Relaxed structures: TiTaNiAu

In TiTaNiAu, one Ni atom in 8 was replaced by Co or Cu. All runs used one cell of 32 atoms, in which the atoms and the lattice relaxed.

TiTaNiAu (P4mm), relaxed in PBEsol:
{"group": "P4mm", "cell": {"a": 3.181, "c": 5.987}, "sites": [["Au", "1b", 0.5, 0.5, 0.75], ["Ni", "1a", 0, 0, 0.4935], ["Ta", "1b", 0.5, 0.5, 0.2837], ["Ti", "1a", 0, 0, 0.9974]]}

Co substituting for Ni in TiTaNiAu (P4mm), 1 in 8, relaxed in r2SCAN:
{"group": "I4mm", "cell": {"a": 9.023, "c": 12.118}, "sites": [["Au", "8d", 0, 0.2503, 0.3751], ["Au", "8d", 0, 0.251, 0.8752], ["Co", "2a", 0, 0, 0.2401], ["Ni", "2a", 0, 0, 0.747], ["Ni", "4b", 0, 0.5, 0.2458], ["Ni", "8c", 0.2499, 0.2499, 0.7464], ["Ta", "8d", 0, 0.2472, 0.1425], ["Ta", "8d", 0, 0.2499, 0.6427], ["Ti", "2a", 0, 0, 0.4986], ["Ti", "2a", 0, 0, 0.9976], ["Ti", "4b", 0, 0.5, 0.0002], ["Ti", "8c", 0.2495, 0.2495, 0.499]]}

Co substituting for Ni in TiTaNiAu (P4mm), 1 in 8, relaxed in PBEsol:
{"group": "I4mm", "cell": {"a": 8.985, "c": 11.999}, "sites": [["Au", "8d", 0, 0.2503, 0.3751], ["Au", "8d", 0, 0.251, 0.8752], ["Co", "2a", 0, 0, 0.2406], ["Ni", "2a", 0, 0, 0.7476], ["Ni", "4b", 0, 0.5, 0.2462], ["Ni", "8c", 0.2499, 0.2499, 0.7469], ["Ta", "8d", 0, 0.2475, 0.142], ["Ta", "8d", 0, 0.2499, 0.6422], ["Ti", "2a", 0, 0, 0.4984], ["Ti", "2a", 0, 0, 0.9977], ["Ti", "4b", 0, 0.5, 0.0002], ["Ti", "8c", 0.2495, 0.2495, 0.4989]]}

Cu substituting for Ni in TiTaNiAu (P4mm), 1 in 8, relaxed in r2SCAN:
{"group": "I4mm", "cell": {"a": 9.05, "c": 12.088}, "sites": [["Au", "8d", 0, 0.249, 0.8748], ["Au", "8d", 0, 0.2503, 0.3749], ["Cu", "2a", 0, 0, 0.2549], ["Ni", "2a", 0, 0, 0.7458], ["Ni", "4b", 0, 0.5, 0.2467], ["Ni", "8c", 0.2495, 0.2495, 0.2459], ["Ta", "8d", 0, 0.2499, 0.6422], ["Ta", "8d", 0, 0.2532, 0.1414], ["Ti", "2a", 0, 0, 0.5002], ["Ti", "2a", 0, 0, 0.9999], ["Ti", "4b", 0, 0.5, 0.4973], ["Ti", "8c", 0.25, 0.25, 0.9984]]}

Cu substituting for Ni in TiTaNiAu (P4mm), 1 in 8, relaxed in PBEsol:
{"group": "I4mm", "cell": {"a": 9.013, "c": 11.966}, "sites": [["Au", "8d", 0, 0.249, 0.8748], ["Au", "8d", 0, 0.2502, 0.375], ["Cu", "2a", 0, 0, 0.2549], ["Ni", "2a", 0, 0, 0.7462], ["Ni", "4b", 0, 0.5, 0.2472], ["Ni", "8c", 0.2496, 0.2496, 0.2464], ["Ta", "8d", 0, 0.25, 0.6417], ["Ta", "8d", 0, 0.253, 0.1409], ["Ti", "2a", 0, 0, 0.5002], ["Ti", "2a", 0, 0, 0.9997], ["Ti", "4b", 0, 0.5, 0.4973], ["Ti", "8c", 0.25, 0.25, 0.9983]]}
